Relaxed structures: LiNbO2

Hydrostatic pressure was applied to LiNbO2. The atoms and the lattice relaxed at each pressure.

LiNbO2 (P63/mmc), relaxed in PBE+SOC (our DFT code):
{"group": "P6_3/mmc", "cell": {"a": 2.92, "c": 10.532}, "sites": [["Li", "2a", 0, 0, 0], ["Nb", "2d", "1/3", "2/3", 0.75], ["O", "4f", "1/3", "2/3", 0.1238]]}

LiNbO2 (P63/mmc), at 1.5 GPa, relaxed in r2SCAN (our DFT code):
{"group": "P6_3/mmc", "cell": {"a": 2.897, "c": 10.385}, "sites": [["Li", "2a", 0, 0, 0], ["Nb", "2d", "1/3", "2/3", 0.75], ["O", "4f", "1/3", "2/3", 0.1226]]}

LiNbO2 (P63/mmc), at 1.5 GPa, relaxed in LDA (VASP):
{"group": "P6_3/mmc", "cell": {"a": 2.867, "c": 10.188}, "sites": [["Li", "2a", 0, 0, 0], ["Nb", "2d", "1/3", "2/3", 0.75], ["O", "4f", "1/3", "2/3", 0.1217]]}

LiNbO2 (P63/mmc), at 1.5 GPa, relaxed in PBE+SOC (our DFT code):
{"group": "P6_3/mmc", "cell": {"a": 2.913, "c": 10.477}, "sites": [["Li", "2a", 0, 0, 0], ["Nb", "2d", "1/3", "2/3", 0.75], ["O", "4f", "1/3", "2/3", 0.1232]]}

LiNbO2 (P63/mmc), at 3 GPa, relaxed in r2SCAN (our DFT code):
{"group": "P6_3/mmc", "cell": {"a": 2.891, "c": 10.336}, "sites": [["Li", "2a", 0, 0, 0], ["Nb", "2d", "1/3", "2/3", 0.75], ["O", "4f", "1/3", "2/3", 0.1221]]}

LiNbO2 (P63/mmc), at 3 GPa, relaxed in LDA (VASP):
{"group": "P6_3/mmc", "cell": {"a": 2.861, "c": 10.144}, "sites": [["Li", "2a", 0, 0, 0], ["Nb", "2d", "1/3", "2/3", 0.75], ["O", "4f", "1/3", "2/3", 0.1212]]}

LiNbO2 (P63/mmc), at 3 GPa, relaxed in PBE+SOC (our DFT code):
{"group": "P6_3/mmc", "cell": {"a": 2.907, "c": 10.424}, "sites": [["Li", "2a", 0, 0, 0], ["Nb", "2d", "1/3", "2/3", 0.75], ["O", "4f", "1/3", "2/3", 0.1226]]}

LiNbO2 (P63/mmc), at 4.5 GPa, relaxed in r2SCAN (our DFT code):
{"group": "P6_3/mmc", "cell": {"a": 2.885, "c": 10.29}, "sites": [["Li", "2a", 0, 0, 0], ["Nb", "2d", "1/3", "2/3", 0.75], ["O", "4f", "1/3", "2/3", 0.1215]]}

LiNbO2 (P63/mmc), at 4.5 GPa, relaxed in LDA (VASP):
{"group": "P6_3/mmc", "cell": {"a": 2.855, "c": 10.1}, "sites": [["Li", "2a", 0, 0, 0], ["Nb", "2d", "1/3", "2/3", 0.75], ["O", "4f", "1/3", "2/3", 0.1207]]}

LiNbO2 (P63/mmc), at 4.5 GPa, relaxed in PBE+SOC (our DFT code):
{"group": "P6_3/mmc", "cell": {"a": 2.9, "c": 10.376}, "sites": [["Li", "2a", 0, 0, 0], ["Nb", "2d", "1/3", "2/3", 0.75], ["O", "4f", "1/3", "2/3", 0.1221]]}
